Relaxed structures: InBiSb2S3Te3

The In and Bi atoms of InBiSb2S3Te3 were arranged in different patterns on the sites that they share. All patterns used one cell of 20 atoms with 4 of these sites, and the atoms and the lattice relaxed.

InBiSb2S3Te3 (Pm), relaxed in rev-vdW-DF2 (VASP):
{"group": "Pm", "cell": {"a": 7.069, "b": 4.13, "c": 10.173, "beta": 105.12}, "sites": [["Bi", "1b", 0.9262, 0.5, 0.1757], ["In", "1b", 0.0923, 0.5, 0.7983], ["S", "1a", 0.2137, 0, 0.6757], ["S", "1a", 0.9957, 0, 0.9819], ["S", "1b", 0.2967, 0.5, 0.351], ["Sb", "1a", 0.4001, 0, 0.2121], ["Sb", "1a", 0.5873, 0, 0.806], ["Te", "1a", 0.8163, 0, 0.3676], ["Te", "1b", 0.4791, 0.5, 0.0058], ["Te", "1b", 0.6925, 0.5, 0.6259]]}

InBiSb2S3Te3 (Cm), Cm order with 100% unlike pairs, relaxed in rev-vdW-DF2 (VASP):
{"group": "Cm", "cell": {"a": 14.205, "b": 8.333, "c": 10.793, "beta": 114.69}, "sites": [["Bi", "2a", 0.1178, 0, 0.8059], ["Bi", "2a", 0.3882, 0.5, 0.1876], ["In", "2a", 0.1267, 0.5, 0.8311], ["In", "2a", 0.4329, 0, 0.2404], ["S", "2a", 0.2143, 0.5, 0.6594], ["S", "2a", 0.2233, 0, 0.642], ["S", "4b", 0.0343, 0.2405, 0.3376], ["S", "4b", 0.2418, 0.2746, 0.998], ["Sb", "4b", 0.1428, 0.2552, 0.1888], ["Sb", "4b", 0.3377, 0.2538, 0.7873], ["Te", "2a", 0.2801, 0.5, 0.3843], ["Te", "2a", 0.2872, 0, 0.3599], ["Te", "2a", 0.4762, 0, 0.9986], ["Te", "2a", 0.4936, 0.5, 0.986], ["Te", "4b", 0.4733, 0.2389, 0.6406]]}

InBiSb2S3Te3 (Cm), Cm order with 67% unlike pairs, relaxed in r2SCAN+D3(BJ) (VASP):
{"group": "Cm", "cell": {"a": 14.087, "b": 8.214, "c": 10.976, "beta": 114.3}, "sites": [["Bi", "2a", 0.1181, 0.5, 0.8117], ["Bi", "2a", 0.3915, 0.5, 0.1886], ["In", "2a", 0.1309, 0, 0.833], ["In", "2a", 0.381, 0, 0.1756], ["S", "2a", 0.2246, 0, 0.6716], ["S", "2a", 0.2273, 0.5, 0.66], ["S", "4b", 0.0151, 0.2545, 0.3144], ["S", "4b", 0.2533, 0.2231, 0.0069], ["Sb", "4b", 0.14, 0.2477, 0.1977], ["Sb", "4b", 0.3472, 0.2468, 0.7974], ["Te", "2a", 0.2779, 0.5, 0.3774], ["Te", "2a", 0.2868, 0, 0.3689], ["Te", "2a", 0.4936, 0, 0.9972], ["Te", "2a", 0.4984, 0.5, 0.9882], ["Te", "4b", 0.4793, 0.2592, 0.6476]]}

InBiSb2S3Te3 (Cm), Cm order with 67% unlike pairs, relaxed in rev-vdW-DF2 (VASP):
{"group": "Cm", "cell": {"a": 14.197, "b": 8.265, "c": 10.835, "beta": 115.01}, "sites": [["Bi", "2a", 0.1175, 0.5, 0.8127], ["Bi", "2a", 0.3949, 0.5, 0.193], ["In", "2a", 0.1291, 0, 0.8284], ["In", "2a", 0.3863, 0, 0.1855], ["S", "2a", 0.2189, 0, 0.6603], ["S", "2a", 0.2212, 0.5, 0.6504], ["S", "4b", 0.0209, 0.2538, 0.3241], ["S", "4b", 0.2535, 0.2263, 0.0083], ["Sb", "4b", 0.1425, 0.2478, 0.1992], ["Sb", "4b", 0.3433, 0.2474, 0.7914], ["Te", "2a", 0.2823, 0.5, 0.3855], ["Te", "2a", 0.2896, 0, 0.3787], ["Te", "2a", 0.4915, 0, 0.9962], ["Te", "2a", 0.4974, 0.5, 0.9858], ["Te", "4b", 0.4754, 0.2578, 0.6388]]}
